Relaxed structures: TiCoPtAl

In TiCoPtAl, every Ti atom was replaced by Zr, Nb or Ta. Each began in the structure of TiCoPtAl, and the atoms and the lattice relaxed within its symmetry.

TiCoPtAl (F-43m), spin-polarized, relaxed in BLYP (Quantum ESPRESSO):
{"group": "F-43m", "cell": {"a": 6.166}, "sites": [["Al", "4b", 0, 0, 0.5], ["Co", "4d", 0.25, 0.25, 0.75], ["Pt", "4c", 0.25, 0.25, 0.25], ["Ti", "4a", 0, 0, 0]]}

TiCoPtAl (F-43m), spin-polarized, relaxed in SCAN (VASP):
{"group": "F-43m", "cell": {"a": 6.03}, "sites": [["Al", "4b", 0, 0, 0.5], ["Co", "4d", 0.25, 0.25, 0.75], ["Pt", "4c", 0.25, 0.25, 0.25], ["Ti", "4a", 0, 0, 0]]}

TiCoPtAl (F-43m), spin-polarized, relaxed in r2SCAN-L (VASP):
{"group": "F-43m", "cell": {"a": 6.08}, "sites": [["Al", "4b", 0, 0, 0.5], ["Co", "4c", 0.25, 0.25, 0.25], ["Pt", "4d", 0.25, 0.25, 0.75], ["Ti", "4a", 0, 0, 0]]}

ZrCoPtAl (F-43m), spin-polarized, relaxed in PBEsol (GPAW):
{"group": "F-43m", "cell": {"a": 6.244}, "sites": [["Al", "4b", 0, 0, 0.5], ["Co", "4c", 0.25, 0.25, 0.25], ["Pt", "4d", 0.25, 0.25, 0.75], ["Zr", "4a", 0, 0, 0]]}

ZrCoPtAl (F-43m), spin-polarized, relaxed in BLYP (Quantum ESPRESSO):
{"group": "F-43m", "cell": {"a": 6.406}, "sites": [["Al", "4b", 0, 0, 0.5], ["Co", "4d", 0.25, 0.25, 0.75], ["Pt", "4c", 0.25, 0.25, 0.25], ["Zr", "4a", 0, 0, 0]]}

NbCoPtAl (F-43m), spin-polarized, unstable to distortion according to a learned potential, relaxed in PBEsol (GPAW):
{"group": "F-43m", "cell": {"a": 6.137}, "sites": [["Al", "4b", 0, 0, 0.5], ["Co", "4c", 0.25, 0.25, 0.25], ["Nb", "4a", 0, 0, 0], ["Pt", "4d", 0.25, 0.25, 0.75]]}

NbCoPtAl (F-43m), spin-polarized, unstable to distortion according to a learned potential, relaxed in BLYP (Quantum ESPRESSO):
{"group": "F-43m", "cell": {"a": 6.288}, "sites": [["Al", "4b", 0, 0, 0.5], ["Co", "4c", 0.25, 0.25, 0.25], ["Nb", "4a", 0, 0, 0], ["Pt", "4d", 0.25, 0.25, 0.75]]}

TaCoPtAl (F-43m), spin-polarized, unstable to distortion according to a learned potential, relaxed in PBEsol (GPAW):
{"group": "F-43m", "cell": {"a": 6.137}, "sites": [["Al", "4b", 0, 0, 0.5], ["Co", "4c", 0.25, 0.25, 0.25], ["Pt", "4d", 0.25, 0.25, 0.75], ["Ta", "4a", 0, 0, 0]]}

TaCoPtAl (F-43m), spin-polarized, unstable to distortion according to a learned potential, relaxed in BLYP (Quantum ESPRESSO):
{"group": "F-43m", "cell": {"a": 6.274}, "sites": [["Al", "4b", 0, 0, 0.5], ["Co", "4d", 0.25, 0.25, 0.75], ["Pt", "4c", 0.25, 0.25, 0.25], ["Ta", "4a", 0, 0, 0]]}

TaCoPtAl (F-43m), spin-polarized, unstable to distortion according to a learned potential, relaxed in SCAN (VASP):
{"group": "F-43m", "cell": {"a": 6.136}, "sites": [["Al", "4b", 0, 0, 0.5], ["Co", "4d", 0.25, 0.25, 0.75], ["Pt", "4c", 0.25, 0.25, 0.25], ["Ta", "4a", 0, 0, 0]]}

TaCoPtAl (F-43m), spin-polarized, unstable to distortion according to a learned potential, relaxed in r2SCAN-L (VASP):
{"group": "F-43m", "cell": {"a": 6.188}, "sites": [["Al", "4b", 0, 0, 0.5], ["Co", "4c", 0.25, 0.25, 0.25], ["Pt", "4d", 0.25, 0.25, 0.75], ["Ta", "4a", 0, 0, 0]]}

ZrCoPtAl (F-43m), held on the lattice of TiCoPtAl, spin-polarized, relaxed in r2SCAN (VASP):
{"group": "F-43m", "cell": {"a": 6.068}, "sites": [["Al", "4b", 0, 0, 0.5], ["Co", "4c", 0.25, 0.25, 0.25], ["Pt", "4d", 0.25, 0.25, 0.75], ["Zr", "4a", 0, 0, 0]]}

ZrCoPtAl (F-43m), held on the lattice of TiCoPtAl, spin-polarized, relaxed in PBEsol (GPAW):
{"group": "F-43m", "cell": {"a": 6.026}, "sites": [["Al", "4b", 0, 0, 0.5], ["Co", "4c", 0.25, 0.25, 0.25], ["Pt", "4d", 0.25, 0.25, 0.75], ["Zr", "4a", 0, 0, 0]]}

ZrCoPtAl (F-43m), held on the lattice of TiCoPtAl, spin-polarized, relaxed in BLYP (Quantum ESPRESSO):
{"group": "F-43m", "cell": {"a": 6.166}, "sites": [["Al", "4b", 0, 0, 0.5], ["Co", "4d", 0.25, 0.25, 0.75], ["Pt", "4c", 0.25, 0.25, 0.25], ["Zr", "4a", 0, 0, 0]]}
